Relaxed structures: ScRh2NiB

One point defect at a time was put into ScRh2NiB: B vacancy; Rh-on-Sc antisite; Ni vacancy. The perfect cell has 30 atoms. Its lattice was held, and the atoms relaxed.

A neutral B vacancy in ScRh2NiB (P4/mmm), 30-atom cell, relaxed in r2SCAN:
{"group": "C2/m", "cell": {"a": 11.257, "b": 8.199, "c": 8.735, "beta": 105.26}, "sites": [["B", "2a", 0, 0, 0], ["B", "4i", 0.1585, 0.5, 0.6825], ["B", "4i", 0.1764, 0, 0.6688], ["Ni", "4i", 0.077, 0.5, 0.8486], ["Ni", "4i", 0.0841, 0, 0.8309], ["Ni", "4i", 0.2482, 0.5, 0.5079], ["Rh", "2c", 0, 0, 0.5], ["Rh", "2d", 0, 0.5, 0.5], ["Rh", "4g", 0, 0.2531, 0], ["Rh", "4i", 0.1605, 0.5, 0.1612], ["Rh", "4i", 0.167, 0, 0.1675], ["Rh", "8j", 0.1672, 0.2499, 0.6646], ["Sc", "4e", 0.25, 0.25, 0], ["Sc", "8j", 0.0815, 0.2521, 0.3291]]}

A neutral B vacancy in ScRh2NiB (P4/mmm), 30-atom cell, relaxed in PBEsol:
{"group": "C2/m", "cell": {"a": 11.21, "b": 8.154, "c": 8.706, "beta": 105.4}, "sites": [["B", "2a", 0, 0, 0], ["B", "4i", 0.1589, 0.5, 0.682], ["B", "4i", 0.1764, 0, 0.669], ["Ni", "4i", 0.0769, 0.5, 0.8485], ["Ni", "4i", 0.0842, 0, 0.8312], ["Ni", "4i", 0.2481, 0.5, 0.5076], ["Rh", "2c", 0, 0, 0.5], ["Rh", "2d", 0, 0.5, 0.5], ["Rh", "4g", 0, 0.2539, 0], ["Rh", "4i", 0.1599, 0.5, 0.1606], ["Rh", "4i", 0.1669, 0, 0.1673], ["Rh", "8j", 0.1671, 0.2498, 0.6648], ["Sc", "4e", 0.25, 0.25, 0], ["Sc", "8j", 0.0816, 0.2521, 0.3292]]}

A neutral Rh-on-Sc antisite in ScRh2NiB (P4/mmm), 30-atom cell, spin-polarized, relaxed in r2SCAN:
{"group": "C2/m", "cell": {"a": 11.257, "b": 8.199, "c": 8.735, "beta": 105.26}, "sites": [["B", "4e", 0.25, 0.25, 0], ["B", "8j", 0.0835, 0.2503, 0.3335], ["Ni", "4h", 0, 0.249, 0.5], ["Ni", "8j", 0.1643, 0.2472, 0.1644], ["Rh", "2a", 0, 0, 0], ["Rh", "4f", 0.25, 0.25, 0.5], ["Rh", "4i", 0.0817, 0, 0.3311], ["Rh", "4i", 0.0823, 0.5, 0.3335], ["Rh", "4i", 0.2487, 0, 0.9994], ["Rh", "8j", 0.0832, 0.2474, 0.834], ["Sc", "2b", 0, 0.5, 0], ["Sc", "4i", 0.167, 0.5, 0.6676], ["Sc", "4i", 0.168, 0, 0.6673]]}

A neutral Rh-on-Sc antisite in ScRh2NiB (P4/mmm), 30-atom cell, spin-polarized, relaxed in PBEsol:
{"group": "C2/m", "cell": {"a": 11.21, "b": 8.154, "c": 8.706, "beta": 105.4}, "sites": [["B", "4e", 0.25, 0.25, 0], ["B", "8j", 0.0836, 0.2505, 0.3338], ["Ni", "4h", 0, 0.2487, 0.5], ["Ni", "8j", 0.162, 0.2437, 0.1621], ["Rh", "2a", 0, 0, 0], ["Rh", "4f", 0.25, 0.25, 0.5], ["Rh", "4i", 0.0814, 0, 0.3305], ["Rh", "4i", 0.0821, 0.5, 0.3332], ["Rh", "4i", 0.2484, 0, 0.9995], ["Rh", "8j", 0.0831, 0.2469, 0.834], ["Sc", "2b", 0, 0.5, 0], ["Sc", "4i", 0.1671, 0.5, 0.6674], ["Sc", "4i", 0.1683, 0, 0.6674]]}

A neutral Ni vacancy in ScRh2NiB (P4/mmm), 30-atom cell, relaxed in r2SCAN:
{"group": "C2/m", "cell": {"a": 11.257, "b": 8.199, "c": 8.735, "beta": 105.26}, "sites": [["B", "4i", 0.0687, 0, 0.3642], ["B", "4i", 0.0851, 0.5, 0.3324], ["B", "4i", 0.2453, 0, 0.0053], ["Ni", "2d", 0, 0.5, 0.5], ["Ni", "4i", 0.1685, 0, 0.1788], ["Ni", "4i", 0.1709, 0.5, 0.1655], ["Rh", "4e", 0.25, 0.25, 0], ["Rh", "4i", 0.0757, 0, 0.839], ["Rh", "4i", 0.0834, 0.5, 0.8302], ["Rh", "4i", 0.2482, 0.5, 0.5065], ["Rh", "8j", 0.0892, 0.2475, 0.3294], ["Sc", "4g", 0, 0.254, 0], ["Sc", "8j", 0.1588, 0.2401, 0.6616]]}

A neutral Ni vacancy in ScRh2NiB (P4/mmm), 30-atom cell, relaxed in PBEsol:
{"group": "C2/m", "cell": {"a": 11.21, "b": 8.154, "c": 8.706, "beta": 105.4}, "sites": [["B", "4i", 0.0669, 0, 0.3676], ["B", "4i", 0.0853, 0.5, 0.3324], ["B", "4i", 0.2449, 0, 0.0057], ["Ni", "2d", 0, 0.5, 0.5], ["Ni", "4i", 0.1677, 0, 0.1792], ["Ni", "4i", 0.1708, 0.5, 0.1651], ["Rh", "4e", 0.25, 0.25, 0], ["Rh", "4i", 0.0757, 0, 0.8388], ["Rh", "4i", 0.0836, 0.5, 0.8301], ["Rh", "4i", 0.2484, 0.5, 0.5066], ["Rh", "8j", 0.089, 0.2475, 0.3296], ["Sc", "4g", 0, 0.2538, 0], ["Sc", "8j", 0.1591, 0.2404, 0.6618]]}
